Relaxed structures: PdNiGeSi

One point defect at a time was put into PdNiGeSi: Ni vacancy (site 2 of 2); Ge-on-Pd antisite (site 1 of 2). The perfect cell has 32 atoms. Its lattice was held, and the atoms relaxed.

PdNiGeSi (Pm), relaxed in PBEsol:
{"group": "Pm", "cell": {"a": 5.471, "b": 3.393, "c": 5.953, "beta": 90.03}, "sites": [["Ge", "1a", 0.1785, 0, 0.5613], ["Ge", "1b", 0.8099, 0.5, 0.3933], ["Ni", "1a", 0.0159, 0, 0.1852], ["Ni", "1a", 0.4995, 0, 0.2968], ["Pd", "1b", 0.5008, 0.5, 0.6963], ["Pd", "1b", 0.9945, 0.5, 0.8275], ["Si", "1a", 0.6821, 0, 0.945], ["Si", "1b", 0.3188, 0.5, 0.0945]]}

A neutral Ni vacancy (site 2 of 2) in PdNiGeSi (Pm), 32-atom cell, relaxed in PBEsol:
31
Lattice="-5.4694 0 5.9512 5.4725 0 5.9541 5.4709 6.7851 0.0014" pbc="T T T"
Pd 2.751 1.703 1.819
Pd 2.727 5.099 1.809
Ge 0.972 0 2.6
Ge 0.97 3.373 2.585
Ge -1.024 1.746 3.603
Ge 4.447 5.039 3.604
Ge 4.455 1.556 3.678
Ni -2.683 0 4.197
Ni 2.677 0 4.193
Ni 2.743 3.375 4.178
Ni 0.068 0 4.824
Ni 5.555 3.304 4.843
Ni 0.084 3.481 4.842
Si 1.714 1.72 5.393
Si 1.775 5.091 5.371
Si 7.185 5.065 5.394
Si 3.713 0 6.237
Si -1.727 0 6.292
Si -1.723 3.414 6.287
Si 3.748 3.372 6.288
Pd 5.435 1.597 6.929
Pd -0.036 5.188 6.928
Pd -0.031 1.697 6.97
Pd 5.44 5.088 6.972
Pd 2.729 1.687 7.762
Pd 2.753 5.082 7.771
Ge 0.971 3.412 8.537
Ge 0.94 0 8.707
Ge 4.457 5.229 9.631
Ni 2.745 3.41 10.131
Si 1.777 1.694 11.323

A neutral Ge-on-Pd antisite (site 1 of 2) in PdNiGeSi (Pm), 32-atom cell, relaxed in PBEsol:
32
Lattice="-5.4694 0 5.9512 5.4725 0 5.9541 5.4709 6.7851 0.0014" pbc="T T T"
Ge 2.791 5.089 1.646
Pd 2.728 1.631 1.828
Ge 0.993 3.336 2.642
Ge 6.405 6.76 2.611
Ge -1.047 1.735 3.621
Ge 4.424 1.657 3.622
Ge 4.373 5.089 3.674
Ni 2.7 0.002 4.149
Ni -2.721 0.061 4.238
Ni 2.749 3.332 4.24
Ni 0.06 0.025 4.862
Ni 0.143 3.409 4.867
Ni 5.531 3.368 4.863
Si 7.119 5.089 5.224
Si 1.76 1.671 5.424
Si 1.8 5.089 5.408
Si 3.721 0.101 6.204
Si -1.75 3.291 6.203
Si 3.745 3.4 6.314
Si 3.745 6.777 6.314
Pd -0.028 1.711 6.986
Pd 5.443 1.681 6.987
Pd -0.026 5.089 6.983
Pd 5.493 5.089 7.003
Pd 2.729 1.762 7.78
Pd 2.76 5.089 7.779
Ge 0.994 0.056 8.595
Ge 0.936 3.418 8.563
Ge 4.465 5.089 9.575
Ni 2.702 3.39 10.102
Ni 5.616 6.768 10.821
Si 1.762 1.722 11.377
